Relaxed structures: Hf2CS

The amount of N in Hf2CS was varied, by putting it in place of one S atom in cells of 64, 36 and 16 atoms. In each cell the atoms and the lattice relaxed.

Hf2CS (R3m), relaxed in PBEsol (our DFT code):
{"group": "R3m", "cell": {"a": 3.327, "c": 18.108}, "sites": [["C", "3a", 0, 0, 0.596], ["Hf", "3a", 0, 0, 0.0003], ["Hf", "3a", 0, 0, 0.1986], ["S", "3a", 0, 0, 0.7659]]}

Hf2CS (R3m), relaxed in AM05 (VASP):
{"group": "R3m", "cell": {"a": 3.319, "c": 18.07}, "sites": [["C", "3a", 0, 0, 0.5961], ["Hf", "3a", 0, 0, 0.0002], ["Hf", "3a", 0, 0, 0.1987], ["S", "3a", 0, 0, 0.7658]]}

Hf2CS (R3m), relaxed in r2SCAN+D3(BJ)-ATM (our DFT code):
{"group": "R3m", "cell": {"a": 3.35, "c": 18.181}, "sites": [["C", "3a", 0, 0, 0.4048], ["Hf", "3a", 0, 0, 0.8007], ["Hf", "3a", 0, 0, 0.9998], ["S", "3a", 0, 0, 0.2339]]}

Hf2CS (R3m), relaxed in HSEsol (our DFT code):
{"group": "R3m", "cell": {"a": 3.332, "c": 18.069}, "sites": [["C", "3a", 0, 0, 0.4046], ["Hf", "3a", 0, 0, 0.8009], ["Hf", "3a", 0, 0, 0.9997], ["S", "3a", 0, 0, 0.234]]}

Hf2CS (R3m), relaxed in HSE06 (our DFT code):
{"group": "R3m", "cell": {"a": 3.356, "c": 18.2}, "sites": [["C", "3a", 0, 0, 0.5952], ["Hf", "3a", 0, 0, 0.0001], ["Hf", "3a", 0, 0, 0.1994], ["S", "3a", 0, 0, 0.7661]]}

N substituting for S in Hf2CS (R3m), 6.25% N, relaxed in r2SCAN (our DFT code):
{"group": "R3m", "cell": {"a": 13.415, "c": 18.113}, "sites": [["C", "3a", 0, 0, 0.4021], ["C", "9b", 0.0833, 0.1667, 0.0727], ["C", "9b", 0.1668, 0.0834, 0.7386], ["C", "9b", 0.1679, 0.3359, 0.7399], ["C", "18c", 0.0837, 0.4168, 0.0707], ["Hf", "3a", 0, 0, 0.0004], ["Hf", "3a", 0, 0, 0.801], ["Hf", "9b", 0.0831, 0.1663, 0.466], ["Hf", "9b", 0.0832, 0.1665, 0.6667], ["Hf", "9b", 0.1569, 0.0785, 0.1399], ["Hf", "9b", 0.1608, 0.0804, 0.329], ["Hf", "9b", 0.167, 0.334, 0.3329], ["Hf", "9b", 0.1676, 0.3352, 0.1332], ["Hf", "18c", 0.0006, 0.2508, 0.8007], ["Hf", "18c", 0.0845, 0.4169, 0.6673], ["N", "3a", 0, 0, 0.2243], ["S", "9b", 0.0004, 0.5002, 0.2341], ["S", "9b", 0.0835, 0.1669, 0.901], ["S", "9b", 0.1656, 0.0828, 0.5668], ["S", "18c", 0.0012, 0.2509, 0.2342]]}

N substituting for S in Hf2CS (R3m), 6.25% N, relaxed in PBEsol (our DFT code):
{"group": "R3m", "cell": {"a": 13.287, "c": 17.993}, "sites": [["C", "3a", 0, 0, 0.4017], ["C", "9b", 0.0833, 0.1666, 0.0719], ["C", "9b", 0.1668, 0.0834, 0.7377], ["C", "9b", 0.168, 0.3359, 0.7391], ["C", "18c", 0.084, 0.4171, 0.0696], ["Hf", "3a", 0, 0, 0.0003], ["Hf", "3a", 0, 0, 0.8018], ["Hf", "9b", 0.0831, 0.1663, 0.4669], ["Hf", "9b", 0.0834, 0.1667, 0.6666], ["Hf", "9b", 0.1579, 0.079, 0.1403], ["Hf", "9b", 0.1606, 0.0803, 0.3286], ["Hf", "9b", 0.1671, 0.3341, 0.3328], ["Hf", "9b", 0.1677, 0.3354, 0.1339], ["Hf", "18c", 0.0003, 0.2508, 0.8015], ["Hf", "18c", 0.0843, 0.417, 0.667], ["N", "3a", 0, 0, 0.2271], ["S", "9b", 0.0004, 0.5002, 0.2344], ["S", "9b", 0.0834, 0.1669, 0.9012], ["S", "9b", 0.1656, 0.0828, 0.5672], ["S", "18c", 0.0013, 0.2512, 0.2343]]}

N substituting for S in Hf2CS (R3m), 6.25% N, relaxed in r2SCAN+D3(BJ)-ATM (our DFT code):
{"group": "R3m", "cell": {"a": 13.381, "c": 18.063}, "sites": [["C", "3a", 0, 0, 0.4021], ["C", "9b", 0.0833, 0.1667, 0.0727], ["C", "9b", 0.1668, 0.0834, 0.7386], ["C", "9b", 0.168, 0.336, 0.7399], ["C", "18c", 0.0838, 0.4169, 0.0706], ["Hf", "3a", 0, 0, 0.0004], ["Hf", "3a", 0, 0, 0.8011], ["Hf", "9b", 0.0832, 0.1663, 0.4661], ["Hf", "9b", 0.0833, 0.1666, 0.6666], ["Hf", "9b", 0.1572, 0.0786, 0.1399], ["Hf", "9b", 0.1606, 0.0803, 0.3288], ["Hf", "9b", 0.167, 0.334, 0.3329], ["Hf", "9b", 0.1676, 0.3353, 0.1333], ["Hf", "18c", 0.0006, 0.2508, 0.8008], ["Hf", "18c", 0.0844, 0.4169, 0.6672], ["N", "3a", 0, 0, 0.2253], ["S", "9b", 0.0004, 0.5002, 0.2341], ["S", "9b", 0.0835, 0.1669, 0.901], ["S", "9b", 0.1656, 0.0828, 0.5668], ["S", "18c", 0.0013, 0.251, 0.2342]]}

N substituting for S in Hf2CS (R3m), 6.25% N, relaxed in HSEsol (our DFT code):
{"group": "R3m", "cell": {"a": 13.305, "c": 17.96}, "sites": [["C", "3a", 0, 0, 0.4021], ["C", "9b", 0.0833, 0.1666, 0.0724], ["C", "9b", 0.1668, 0.0834, 0.7383], ["C", "9b", 0.168, 0.3359, 0.7396], ["C", "18c", 0.0839, 0.417, 0.0702], ["Hf", "3a", 0, 0, 0.0003], ["Hf", "3a", 0, 0, 0.8013], ["Hf", "9b", 0.0832, 0.1663, 0.4663], ["Hf", "9b", 0.0833, 0.1666, 0.6666], ["Hf", "9b", 0.1575, 0.0788, 0.14], ["Hf", "9b", 0.1605, 0.0803, 0.3287], ["Hf", "9b", 0.1671, 0.3341, 0.3328], ["Hf", "9b", 0.1677, 0.3353, 0.1335], ["Hf", "18c", 0.0004, 0.2508, 0.801], ["Hf", "18c", 0.0844, 0.4169, 0.6671], ["N", "3a", 0, 0, 0.2262], ["S", "9b", 0.0004, 0.5002, 0.2343], ["S", "9b", 0.0834, 0.1669, 0.9011], ["S", "9b", 0.1655, 0.0828, 0.567], ["S", "18c", 0.0013, 0.2513, 0.2343]]}

N substituting for S in Hf2CS (R3m), 6.25% N, relaxed in HSE06 (our DFT code):
{"group": "R3m", "cell": {"a": 13.402, "c": 18.093}, "sites": [["C", "3a", 0, 0, 0.4021], ["C", "9b", 0.0833, 0.1666, 0.0726], ["C", "9b", 0.1668, 0.0834, 0.7385], ["C", "9b", 0.1679, 0.3359, 0.7398], ["C", "18c", 0.0838, 0.4169, 0.0704], ["Hf", "3a", 0, 0, 0.0004], ["Hf", "3a", 0, 0, 0.801], ["Hf", "9b", 0.0831, 0.1663, 0.466], ["Hf", "9b", 0.0833, 0.1665, 0.6667], ["Hf", "9b", 0.1572, 0.0786, 0.1399], ["Hf", "9b", 0.1608, 0.0804, 0.329], ["Hf", "9b", 0.167, 0.3341, 0.333], ["Hf", "9b", 0.1676, 0.3353, 0.1332], ["Hf", "18c", 0.0005, 0.2508, 0.8007], ["Hf", "18c", 0.0845, 0.4169, 0.6673], ["N", "3a", 0, 0, 0.2249], ["S", "9b", 0.0004, 0.5002, 0.2342], ["S", "9b", 0.0834, 0.1669, 0.9011], ["S", "9b", 0.1656, 0.0828, 0.5669], ["S", "18c", 0.0013, 0.2512, 0.2343]]}

N substituting for S in Hf2CS (R3m), 11.1% N, relaxed in r2SCAN (our DFT code):
36
Lattice="5.0236 -0.9684 -6.0101 5.0236 0.9684 6.0101 0 -7.7313 6.0075" pbc="T T T"
Hf 5.024 -2.783 -3.489
N 5.024 -0.983 -1.977
Hf 5.024 -2.822 -0.081
Hf 3.398 -0.022 -0.056
Hf 6.65 -0.022 -0.056
C 5.024 -6.77 1.298
C 3.352 -3.863 1.276
C 6.696 -3.863 1.276
C 1.676 -0.96 1.29
C 5.024 -0.96 1.25
C 8.371 -0.96 1.29
Hf 1.672 -4.836 2.418
Hf 5.024 -4.814 2.398
Hf 8.375 -4.836 2.418
Hf 3.354 -1.932 2.403
Hf 6.693 -1.932 2.403
Hf 3.437 -7.794 2.503
Hf 6.61 -7.794 2.503
S 3.365 -5.795 4.224
S 6.682 -5.795 4.224
S 1.692 -2.892 4.224
S 5.024 -2.897 4.217
S 8.356 -2.892 4.224
S 3.349 -0.012 4.22
S 6.699 -0.012 4.22
Hf 1.686 -4.844 6.015
Hf 5.024 -4.832 6.012
Hf 8.361 -4.844 6.015
Hf 3.364 -1.928 6.019
Hf 6.683 -1.928 6.019
Hf 5.024 0.963 6.005
C 3.326 -5.818 7.316
C 6.721 -5.818 7.316
C 5.024 -2.871 7.336
Hf 5.024 -6.764 8.414
S 5.024 -4.832 10.233

N substituting for S in Hf2CS (R3m), 11.1% N, relaxed in PBEsol (our DFT code):
36
Lattice="4.9762 -0.9586 -5.9693 4.9762 0.9586 5.9693 0 -7.6581 5.9676" pbc="T T T"
Hf 4.976 -2.766 -3.457
N 4.976 -0.971 -1.908
Hf 4.976 -2.794 -0.088
Hf 3.37 -0.026 -0.065
Hf 6.582 -0.026 -0.065
C 3.322 -3.825 1.248
C 6.631 -3.825 1.248
C 4.976 -0.952 1.235
C 4.976 -6.706 1.277
C 1.662 -0.951 1.267
C 8.291 -0.951 1.267
Hf 1.66 -4.79 2.416
Hf 4.976 -4.767 2.395
Hf 8.292 -4.79 2.416
Hf 3.323 -1.914 2.401
Hf 6.629 -1.914 2.401
Hf 3.395 -7.714 2.494
Hf 6.558 -7.714 2.494
S 3.334 -5.738 4.199
S 6.618 -5.738 4.199
S 1.677 -2.867 4.198
S 4.976 -2.871 4.194
S 8.275 -2.867 4.198
S 3.319 -0.013 4.196
S 6.633 -0.013 4.196
Hf 1.667 -4.797 5.967
Hf 4.976 -4.785 5.971
Hf 8.285 -4.797 5.967
Hf 3.333 -1.91 5.973
Hf 6.62 -1.91 5.973
Hf 4.976 0.955 5.962
C 3.296 -5.766 7.25
C 6.657 -5.766 7.25
C 4.976 -2.844 7.273
Hf 4.976 -6.702 8.373
S 4.976 -4.787 10.166

N substituting for S in Hf2CS (R3m), 11.1% N, relaxed in r2SCAN+D3(BJ)-ATM (our DFT code):
36
Lattice="5.0107 -0.9657 -5.9943 5.0107 0.9657 5.9943 0 -7.7114 5.992" pbc="T T T"
Hf 5.011 -2.778 -3.479
N 5.011 -0.98 -1.956
Hf 5.011 -2.813 -0.084
Hf 3.391 -0.024 -0.059
Hf 6.63 -0.024 -0.059
C 5.011 -0.958 1.248
C 5.011 -6.752 1.293
C 3.343 -3.853 1.27
C 6.678 -3.853 1.27
C 1.672 -0.958 1.285
C 8.349 -0.958 1.285
Hf 1.668 -4.823 2.414
Hf 5.011 -4.801 2.393
Hf 8.353 -4.823 2.414
Hf 3.346 -1.927 2.398
Hf 6.676 -1.927 2.398
Hf 3.426 -7.772 2.497
Hf 6.595 -7.772 2.497
S 3.357 -5.78 4.213
S 6.665 -5.78 4.213
S 1.688 -2.885 4.212
S 5.011 -2.89 4.206
S 8.334 -2.885 4.212
S 3.341 -0.012 4.209
S 6.681 -0.012 4.209
Hf 1.681 -4.831 5.997
Hf 5.011 -4.82 5.996
Hf 8.34 -4.831 5.997
Hf 3.355 -1.923 6.002
Hf 6.666 -1.923 6.002
Hf 5.011 0.961 5.989
C 3.317 -5.804 7.295
C 6.704 -5.804 7.295
C 5.011 -2.863 7.316
Hf 5.011 -6.747 8.394
S 5.011 -4.82 10.206

N substituting for S in Hf2CS (R3m), 11.1% N, relaxed in HSEsol (our DFT code):
36
Lattice="4.9831 -0.9602 -5.9576 4.9831 0.9602 5.9576 0 -7.6699 5.9558" pbc="T T T"
Hf 4.983 -2.766 -3.456
N 4.983 -0.974 -1.921
Hf 4.983 -2.797 -0.086
Hf 3.375 -0.025 -0.063
Hf 6.591 -0.025 -0.063
C 4.983 -0.954 1.239
C 4.983 -6.717 1.282
C 3.326 -3.831 1.255
C 6.641 -3.831 1.255
C 1.663 -0.952 1.273
C 8.303 -0.952 1.273
Hf 1.661 -4.797 2.402
Hf 4.983 -4.775 2.382
Hf 8.305 -4.797 2.402
Hf 3.327 -1.917 2.387
Hf 6.639 -1.917 2.387
Hf 3.403 -7.728 2.484
Hf 6.563 -7.728 2.484
S 3.338 -5.746 4.19
S 6.628 -5.746 4.19
S 1.681 -2.872 4.189
S 4.983 -2.875 4.184
S 8.286 -2.872 4.189
S 3.325 -0.013 4.187
S 6.641 -0.013 4.187
Hf 1.67 -4.805 5.958
Hf 4.983 -4.792 5.96
Hf 8.296 -4.805 5.958
Hf 3.337 -1.913 5.963
Hf 6.629 -1.913 5.963
Hf 4.983 0.956 5.951
C 3.299 -5.773 7.246
C 6.667 -5.773 7.246
C 4.983 -2.848 7.267
Hf 4.983 -6.712 8.347
S 4.983 -4.794 10.146

N substituting for S in Hf2CS (R3m), 11.1% N, relaxed in HSE06 (our DFT code):
36
Lattice="5.0195 -0.9675 -6.0024 5.0195 0.9675 6.0024 0 -7.7255 6.0001" pbc="T T T"
Hf 5.019 -2.783 -3.486
N 5.019 -0.982 -1.966
Hf 5.019 -2.82 -0.08
Hf 3.395 -0.022 -0.055
Hf 6.644 -0.022 -0.055
C 5.019 -0.96 1.248
C 5.019 -6.765 1.294
C 3.349 -3.86 1.269
C 6.69 -3.86 1.269
C 1.674 -0.959 1.285
C 8.365 -0.959 1.285
Hf 1.672 -4.832 2.415
Hf 5.019 -4.81 2.395
Hf 8.367 -4.832 2.415
Hf 3.351 -1.931 2.399
Hf 6.688 -1.931 2.399
Hf 3.432 -7.787 2.499
Hf 6.607 -7.787 2.499
S 3.362 -5.788 4.221
S 6.677 -5.788 4.221
S 1.692 -2.892 4.22
S 5.019 -2.895 4.213
S 8.346 -2.892 4.22
S 3.348 -0.013 4.217
S 6.691 -0.013 4.217
Hf 1.684 -4.84 6.008
Hf 5.019 -4.828 6.007
Hf 8.355 -4.84 6.008
Hf 3.362 -1.927 6.013
Hf 6.677 -1.927 6.013
Hf 5.019 0.963 5.999
C 3.324 -5.814 7.304
C 6.715 -5.814 7.304
C 5.019 -2.869 7.324
Hf 5.019 -6.76 8.404
S 5.019 -4.828 10.221

N substituting for S in Hf2CS (R3m), 25% N, relaxed in r2SCAN (our DFT code):
{"group": "R3m", "cell": {"a": 6.672, "c": 17.729}, "sites": [["C", "3a", 0, 0, 0.5923], ["C", "9b", 0.167, 0.3339, 0.9293], ["Hf", "3a", 0, 0, 0.0007], ["Hf", "3a", 0, 0, 0.2016], ["Hf", "9b", 0.1745, 0.3489, 0.528], ["Hf", "9b", 0.1755, 0.3509, 0.3369], ["N", "3a", 0, 0, 0.7688], ["S", "9b", 0.0025, 0.5013, 0.7658]]}

N substituting for S in Hf2CS (R3m), 25% N, relaxed in PBEsol (our DFT code):
{"group": "R3m", "cell": {"a": 6.612, "c": 17.62}, "sites": [["C", "3a", 0, 0, 0.5926], ["C", "9b", 0.1669, 0.3337, 0.9302], ["Hf", "3a", 0, 0, 0.0009], ["Hf", "3a", 0, 0, 0.2009], ["Hf", "9b", 0.1741, 0.3483, 0.5274], ["Hf", "9b", 0.175, 0.35, 0.3371], ["N", "3a", 0, 0, 0.768], ["S", "9b", 0.0027, 0.5014, 0.7656]]}

N substituting for S in Hf2CS (R3m), 25% N, relaxed in AM05 (VASP):
{"group": "R3m", "cell": {"a": 6.597, "c": 17.58}, "sites": [["C", "3a", 0, 0, 0.5925], ["C", "9b", 0.1669, 0.3337, 0.9303], ["Hf", "3a", 0, 0, 0.0008], ["Hf", "3a", 0, 0, 0.2009], ["Hf", "9b", 0.1742, 0.3484, 0.5275], ["Hf", "9b", 0.175, 0.3501, 0.337], ["N", "3a", 0, 0, 0.7679], ["S", "9b", 0.0027, 0.5013, 0.7656]]}

N substituting for S in Hf2CS (R3m), 25% N, relaxed in r2SCAN+D3(BJ)-ATM (our DFT code):
{"group": "R3m", "cell": {"a": 6.655, "c": 17.685}, "sites": [["C", "3a", 0, 0, 0.5923], ["C", "9b", 0.1669, 0.3338, 0.9294], ["Hf", "3a", 0, 0, 0.0008], ["Hf", "3a", 0, 0, 0.2016], ["Hf", "9b", 0.1744, 0.3488, 0.5279], ["Hf", "9b", 0.1754, 0.3508, 0.337], ["N", "3a", 0, 0, 0.7685], ["S", "9b", 0.0026, 0.5013, 0.7658]]}

N substituting for S in Hf2CS (R3m), 25% N, relaxed in HSEsol (our DFT code):
{"group": "R3m", "cell": {"a": 6.62, "c": 17.585}, "sites": [["C", "3a", 0, 0, 0.5923], ["C", "9b", 0.1669, 0.3338, 0.9298], ["Hf", "3a", 0, 0, 0.0008], ["Hf", "3a", 0, 0, 0.2014], ["Hf", "9b", 0.1744, 0.3487, 0.5278], ["Hf", "9b", 0.1753, 0.3505, 0.3369], ["N", "3a", 0, 0, 0.7683], ["S", "9b", 0.0028, 0.5014, 0.7656]]}

N substituting for S in Hf2CS (R3m), 25% N, relaxed in HSE06 (our DFT code):
{"group": "R3m", "cell": {"a": 6.669, "c": 17.706}, "sites": [["C", "3a", 0, 0, 0.5923], ["C", "9b", 0.1669, 0.3338, 0.9296], ["Hf", "3a", 0, 0, 0.0006], ["Hf", "3a", 0, 0, 0.2017], ["Hf", "9b", 0.1744, 0.3489, 0.5281], ["Hf", "9b", 0.1753, 0.3507, 0.3367], ["N", "3a", 0, 0, 0.7686], ["S", "9b", 0.0027, 0.5014, 0.7657]]}
